Relaxed structures: InAl3BAs5

Shear strain was applied to InAl3BAs5 between [11-20] and [1-100]. The strain is the decrease of the right angle between them, in hundredths of a radian. Indices refer to the conventional cell of the ordered crystal (R3m). Only the atoms relaxed in the strained cells.

InAl3BAs5 (R3m), relaxed in PBEsol (VASP):
{"group": "R3m", "cell": {"a": 3.951, "c": 49.036}, "sites": [["Al", "3a", 0, 0, 0.0038], ["Al", "3a", 0, 0, 0.1939], ["Al", "3a", 0, 0, 0.4046], ["As", "3a", 0, 0, 0.1437], ["As", "3a", 0, 0, 0.3545], ["As", "3a", 0, 0, 0.5446], ["As", "3a", 0, 0, 0.7555], ["As", "3a", 0, 0, 0.9541], ["B", "3a", 0, 0, 0.7978], ["In", "3a", 0, 0, 0.5977]]}

InAl3BAs5 (R3m), relaxed in mBEEF (VASP):
{"group": "R3m", "cell": {"a": 3.954, "c": 48.939}, "sites": [["Al", "3a", 0, 0, 0.5956], ["Al", "3a", 0, 0, 0.8057], ["Al", "3a", 0, 0, 0.9963], ["As", "3a", 0, 0, 0.0459], ["As", "3a", 0, 0, 0.2449], ["As", "3a", 0, 0, 0.4554], ["As", "3a", 0, 0, 0.6456], ["As", "3a", 0, 0, 0.856], ["B", "3a", 0, 0, 0.2026], ["In", "3a", 0, 0, 0.4019]]}

InAl3BAs5 (R3m), relaxed in AM05 (SIESTA):
{"group": "R3m", "cell": {"a": 3.969, "c": 49.212}, "sites": [["Al", "3a", 0, 0, 0.5955], ["Al", "3a", 0, 0, 0.806], ["Al", "3a", 0, 0, 0.9962], ["As", "3a", 0, 0, 0.0459], ["As", "3a", 0, 0, 0.2447], ["As", "3a", 0, 0, 0.4555], ["As", "3a", 0, 0, 0.6456], ["As", "3a", 0, 0, 0.8563], ["B", "3a", 0, 0, 0.2022], ["In", "3a", 0, 0, 0.4022]]}

InAl3BAs5 (R3m), +0.75% shear strain between [11-20] and [1-100], relaxed in r2SCAN (VASP):
10
Lattice="-3.961 -0.0149 0 -1.9676 3.4229 0 1.9848 1.1509 -16.3295" pbc="T T T"
As -1.974 1.136 -14.085
In -0.001 2.287 -12.964
As 0.011 2.287 -10.347
Al -1.971 3.423 -9.511
As -1.968 3.423 -7.051
B -1.968 1.136 -6.411
As -1.973 1.136 -4.332
Al -3.954 2.272 -3.483
As -3.95 2.272 -1.031
Al -1.971 3.423 -0.186

InAl3BAs5 (R3m), +0.75% shear strain between [11-20] and [1-100], relaxed in PBEsol (VASP):
10
Lattice="-3.9514 -0.0148 0 -1.9628 3.4146 0 1.98 1.1481 -16.3452" pbc="T T T"
As -1.966 1.133 -14.093
In 0 2.281 -12.963
As 0.013 2.281 -10.358
Al -1.965 3.415 -9.508
As -1.963 3.414 -7.044
B -1.965 1.133 -6.432
As -1.97 1.133 -4.354
Al -3.947 2.267 -3.493
As -3.942 2.266 -1.038
Al -1.967 3.415 -0.184

InAl3BAs5 (R3m), +0.75% shear strain between [11-20] and [1-100], relaxed in mBEEF (VASP):
10
Lattice="-3.9544 -0.0148 0 -1.9644 3.4172 0 1.9815 1.149 -16.3126" pbc="T T T"
As -1.992 1.146 -14.067
In -0.021 2.297 -12.955
As 0.014 2.281 -10.337
Al -1.963 3.415 -9.505
As -1.959 3.413 -7.044
B -1.958 1.13 -6.399
As -1.962 1.129 -4.33
Al -3.94 2.264 -3.479
As -3.94 2.267 -1.029
Al -1.965 3.416 -0.184

InAl3BAs5 (R3m), +0.75% shear strain between [11-20] and [1-100], relaxed in AM05 (SIESTA):
10
Lattice="-3.9694 -0.0149 0 -1.9718 3.4302 0 1.989 1.1533 -16.4047" pbc="T T T"
As -1.975 1.138 -14.147
In 0 2.292 -13.015
As 0.012 2.292 -10.393
Al -1.974 3.43 -9.546
As -1.972 3.43 -7.074
B -1.975 1.139 -6.455
As -1.978 1.138 -4.362
Al -3.964 2.277 -3.503
As -3.959 2.277 -1.038
Al -1.976 3.43 -0.186

InAl3BAs5 (R3m), +1.5% shear strain between [11-20] and [1-100], relaxed in r2SCAN (VASP):
10
Lattice="-3.961 -0.0297 0 -1.9548 3.4155 0 1.9891 1.1583 -16.3295" pbc="T T T"
As -1.968 1.128 -14.085
In 0.001 2.287 -12.962
As 0.021 2.286 -10.346
Al -1.962 3.415 -9.51
As -1.956 3.415 -7.05
B -1.956 1.13 -6.412
As -1.965 1.129 -4.333
Al -3.948 2.258 -3.484
As -3.939 2.257 -1.031
Al -1.961 3.416 -0.187

InAl3BAs5 (R3m), +1.5% shear strain between [11-20] and [1-100], relaxed in PBEsol (VASP):
10
Lattice="-3.9514 -0.0296 0 -1.95 3.4072 0 1.9842 1.1555 -16.3452" pbc="T T T"
As -1.961 1.126 -14.092
In 0.002 2.281 -12.963
As 0.025 2.281 -10.358
Al -1.955 3.407 -9.508
As -1.949 3.407 -7.044
B -1.954 1.127 -6.431
As -1.963 1.126 -4.354
Al -3.942 2.252 -3.493
As -3.93 2.252 -1.038
Al -1.958 3.407 -0.184

InAl3BAs5 (R3m), +1.5% shear strain between [11-20] and [1-100], relaxed in mBEEF (VASP):
10
Lattice="-3.9544 -0.0297 0 -1.9515 3.4098 0 1.9858 1.1564 -16.3126" pbc="T T T"
As -1.978 1.137 -14.067
In -0.01 2.295 -12.954
As 0.022 2.281 -10.336
Al -1.957 3.407 -9.504
As -1.949 3.406 -7.043
B -1.949 1.124 -6.399
As -1.957 1.123 -4.33
Al -3.935 2.25 -3.48
As -3.931 2.252 -1.03
Al -1.956 3.409 -0.185

InAl3BAs5 (R3m), +1.5% shear strain between [11-20] and [1-100], relaxed in AM05 (SIESTA):
10
Lattice="-3.9694 -0.0298 0 -1.9589 3.4227 0 1.9933 1.1608 -16.4047" pbc="T T T"
As -1.969 1.131 -14.147
In 0.003 2.292 -13.015
As 0.023 2.291 -10.392
Al -1.965 3.422 -9.545
As -1.959 3.422 -7.073
B -1.965 1.132 -6.456
As -1.972 1.131 -4.362
Al -3.959 2.262 -3.504
As -3.948 2.262 -1.039
Al -1.966 3.423 -0.187

InAl3BAs5 (R3m), +2.25% shear strain between [11-20] and [1-100], relaxed in r2SCAN (VASP):
10
Lattice="-3.961 -0.0446 0 -1.9419 3.4081 0 1.9934 1.1657 -16.3295" pbc="T T T"
As -1.963 1.121 -14.085
In 0.002 2.287 -12.961
As 0.031 2.285 -10.346
Al -1.953 3.407 -9.509
As -1.943 3.407 -7.05
B -1.944 1.123 -6.412
As -1.958 1.122 -4.333
Al -3.941 2.243 -3.485
As -3.928 2.243 -1.032
Al -1.951 3.409 -0.187

InAl3BAs5 (R3m), +2.25% shear strain between [11-20] and [1-100], relaxed in PBEsol (VASP):
10
Lattice="-3.9514 -0.0445 0 -1.9372 3.3998 0 1.9885 1.1629 -16.3452" pbc="T T T"
As -1.956 1.118 -14.092
In 0.003 2.281 -12.963
As 0.036 2.28 -10.358
Al -1.944 3.399 -9.508
As -1.936 3.399 -7.044
B -1.943 1.12 -6.431
As -1.957 1.119 -4.354
Al -3.937 2.238 -3.493
As -3.919 2.237 -1.038
Al -1.948 3.4 -0.184

InAl3BAs5 (R3m), +2.25% shear strain between [11-20] and [1-100], relaxed in mBEEF (VASP):
10
Lattice="-3.9544 -0.0445 0 -1.9387 3.4024 0 1.9901 1.1638 -16.3126" pbc="T T T"
As -1.969 1.131 -14.067
In -0.004 2.296 -12.953
As 0.032 2.279 -10.336
Al -1.948 3.398 -9.503
As -1.939 3.398 -7.043
B -1.94 1.118 -6.4
As -1.951 1.116 -4.331
Al -3.931 2.236 -3.481
As -3.92 2.236 -1.03
Al -1.946 3.401 -0.185

InAl3BAs5 (R3m), +2.25% shear strain between [11-20] and [1-100], relaxed in AM05 (SIESTA):
10
Lattice="-3.9694 -0.0447 0 -1.946 3.4153 0 1.9976 1.1682 -16.4047" pbc="T T T"
As -1.963 1.124 -14.147
In 0.006 2.292 -13.015
As 0.035 2.291 -10.392
Al -1.955 3.414 -9.545
As -1.946 3.415 -7.073
B -1.954 1.125 -6.456
As -1.965 1.124 -4.363
Al -3.954 2.247 -3.504
As -3.937 2.247 -1.039
Al -1.956 3.416 -0.187
